Relaxed structures: Pd6GeSi2

Films of Pd6GeSi2 with (10-10) faces were cut to different thicknesses. Each has the bulk's composition, and bare surfaces. Indices refer to the conventional cell of the ordered crystal (P-62m). The in-plane lattice was held at the bulk's, and all atoms relaxed.

Pd6GeSi2 (P-62m), relaxed in r2SCAN (VASP):
{"group": "P-62m", "cell": {"a": 6.546, "c": 3.519}, "sites": [["Ge", "1b", 0, 0, 0.5], ["Pd", "3f", 0, 0.2732, 0], ["Pd", "3g", 0, 0.6043, 0.5], ["Si", "2c", "1/3", "2/3", 0]]}

The (10-10) surface of Pd6GeSi2 (P-62m), 5.7 Å film, relaxed in r2SCAN (VASP):
9
Lattice="6.5461 0 0 0 3.5193 0 0 0 17.4725" pbc="T T F"
Pd 4.946 1.76 6.637
Si 6.491 0 6.949
Pd 2.284 0 7.14
Pd 4.832 0 8.736
Pd 0.609 1.76 8.736
Ge 3.121 1.76 8.736
Pd 2.284 0 10.333
Si 6.491 0 10.523
Pd 4.946 1.76 10.835

The (10-10) surface of Pd6GeSi2 (P-62m), 5.7 Å film, relaxed in PBEsol (VASP):
9
Lattice="6.5457 0 0 0 3.4455 0 0 0 17.4725" pbc="T T F"
Pd 4.9 1.723 6.637
Si 6.499 0 6.944
Pd 2.301 0 7.123
Pd 4.858 0 8.736
Pd 0.621 1.723 8.736
Ge 3.124 1.723 8.736
Pd 2.301 0 10.35
Si 6.499 0 10.529
Pd 4.9 1.723 10.835

The (10-10) surface of Pd6GeSi2 (P-62m), 11.3 Å film, relaxed in r2SCAN (VASP):
18
Lattice="6.5461 0 0 0 3.5193 0 0 0 23.1412" pbc="T T F"
Pd 4.982 1.76 6.702
Si 0.014 0 6.988
Pd 2.378 0 7.087
Pd 0.659 1.76 8.636
Ge 3.233 1.76 8.604
Pd 5.005 0 8.903
Pd 2.301 0 10.216
Si 6.502 0 10.706
Pd 4.385 1.76 11.068
Pd 1.112 1.76 12.073
Si 3.229 0 12.435
Pd 5.574 0 12.925
Pd 1.732 0 14.238
Pd 3.932 1.76 14.505
Ge 6.506 1.76 14.537
Pd 5.651 0 16.054
Si 3.287 0 16.153
Pd 1.709 1.76 16.439

The (10-10) surface of Pd6GeSi2 (P-62m), 11.3 Å film, relaxed in PBEsol (VASP):
18
Lattice="6.5457 0 0 0 3.4455 0 0 0 23.1412" pbc="T T F"
Pd 4.946 1.723 6.704
Si 0.012 0 6.978
Pd 2.373 0 7.074
Ge 3.225 1.723 8.613
Pd 0.661 1.723 8.667
Pd 5.006 0 8.895
Pd 2.311 0 10.23
Si 6.505 0 10.691
Pd 4.417 1.723 11.05
Pd 1.144 1.723 12.091
Si 3.233 0 12.45
Pd 5.584 0 12.911
Pd 1.733 0 14.246
Pd 3.934 1.723 14.475
Ge 6.497 1.723 14.528
Pd 5.646 0 16.067
Si 3.285 0 16.164
Pd 1.673 1.723 16.437

The (10-10) surface of Pd6GeSi2 (P-62m), 17.0 Å film, relaxed in r2SCAN (VASP):
27
Lattice="6.5461 0 0 0 3.5193 0 0 0 28.81" pbc="T T F"
Pd 5.013 1.76 6.696
Si 0.044 0 6.992
Pd 2.407 0 7.09
Pd 0.688 1.76 8.647
Ge 3.258 1.76 8.611
Pd 5.028 0 8.895
Pd 2.318 0 10.222
Si 6.536 0 10.683
Pd 4.374 1.76 11.067
Pd 1.245 1.76 12.143
Si 3.22 0 12.499
Pd 5.61 0 12.86
Pd 1.748 0 14.405
Pd 3.909 1.76 14.405
Ge 6.505 1.76 14.405
Pd 5.61 0 15.95
Si 3.22 0 16.311
Pd 1.245 1.76 16.667
Pd 4.374 1.76 17.743
Si 6.536 0 18.127
Pd 2.318 0 18.588
Pd 5.028 0 19.915
Pd 0.688 1.76 20.163
Ge 3.258 1.76 20.199
Pd 2.407 0 21.72
Si 0.044 0 21.818
Pd 5.013 1.76 22.114

The (10-10) surface of Pd6GeSi2 (P-62m), 17.0 Å film, relaxed in PBEsol (VASP):
27
Lattice="6.5457 0 0 0 3.4455 0 0 0 28.81" pbc="T T F"
Pd 4.972 1.723 6.702
Si 0.038 0 6.984
Pd 2.399 0 7.084
Ge 3.245 1.723 8.628
Pd 0.686 1.723 8.676
Pd 5.025 0 8.887
Pd 2.322 0 10.243
Si 6.53 0 10.677
Pd 4.414 1.723 11.043
Pd 1.255 1.723 12.159
Si 3.228 0 12.505
Pd 5.61 0 12.856
Pd 1.76 0 14.405
Pd 3.921 1.723 14.405
Ge 6.51 1.723 14.405
Pd 5.61 0 15.954
Si 3.228 0 16.305
Pd 1.255 1.723 16.651
Pd 4.414 1.723 17.767
Si 6.53 0 18.133
Pd 2.322 0 18.567
Pd 5.025 0 19.923
Pd 0.686 1.723 20.134
Ge 3.245 1.723 20.182
Pd 2.399 0 21.726
Si 0.038 0 21.826
Pd 4.972 1.723 22.108

The (10-10) surface of Pd6GeSi2 (P-62m), 22.7 Å film, relaxed in r2SCAN (VASP):
36
Lattice="6.5461 0 0 0 3.5193 0 0 0 34.4788" pbc="T T F"
Pd 5.014 1.76 6.695
Si 0.043 0 6.988
Pd 2.406 0 7.087
Pd 0.687 1.76 8.645
Ge 3.26 1.76 8.605
Pd 5.028 0 8.894
Pd 2.323 0 10.213
Si 6.529 0 10.693
Pd 4.389 1.76 11.062
Pd 1.194 1.76 12.102
Si 3.227 0 12.464
Pd 5.589 0 12.887
Pd 1.764 0 14.326
Ge 6.518 1.76 14.418
Pd 3.927 1.76 14.497
Pd 5.657 0 15.99
Si 3.261 0 16.261
Pd 1.37 1.76 16.575
Pd 4.643 1.76 17.904
Si 6.535 0 18.218
Pd 2.384 0 18.489
Pd 0.654 1.76 19.982
Ge 3.245 1.76 20.06
Pd 5.037 0 20.153
Pd 2.316 0 21.592
Si 6.5 0 22.015
Pd 4.467 1.76 22.377
Pd 1.116 1.76 23.416
Si 3.256 0 23.786
Pd 5.596 0 24.266
Pd 1.755 0 25.585
Pd 3.96 1.76 25.834
Ge 6.533 1.76 25.874
Pd 5.679 0 27.392
Si 3.316 0 27.491
Pd 1.741 1.76 27.784

The (10-10) surface of Pd6GeSi2 (P-62m), 22.7 Å film, relaxed in PBEsol (VASP):
36
Lattice="6.5457 0 0 0 3.4455 0 0 0 34.4788" pbc="T T F"
Pd 4.978 1.723 6.699
Si 0.043 0 6.98
Pd 2.405 0 7.079
Ge 3.253 1.723 8.622
Pd 0.693 1.723 8.674
Pd 5.032 0 8.886
Pd 2.333 0 10.237
Si 6.537 0 10.679
Pd 4.428 1.723 11.042
Pd 1.248 1.723 12.142
Si 3.239 0 12.493
Pd 5.614 0 12.866
Pd 1.77 0 14.375
Pd 3.935 1.723 14.428
Ge 6.518 1.723 14.414
Pd 5.624 0 15.976
Si 3.247 0 16.282
Pd 1.286 1.723 16.617
Pd 4.559 1.723 17.862
Si 6.519 0 18.196
Pd 2.351 0 18.503
Pd 5.043 0 20.104
Pd 0.662 1.723 20.051
Ge 3.245 1.723 20.065
Pd 2.341 0 21.613
Si 6.511 0 21.985
Pd 4.521 1.723 22.337
Pd 1.155 1.723 23.437
Si 3.265 0 23.8
Pd 5.606 0 24.242
Pd 1.76 0 25.592
Pd 3.966 1.723 25.805
Ge 6.526 1.723 25.857
Pd 5.678 0 27.399
Si 3.316 0 27.499
Pd 1.705 1.723 27.78
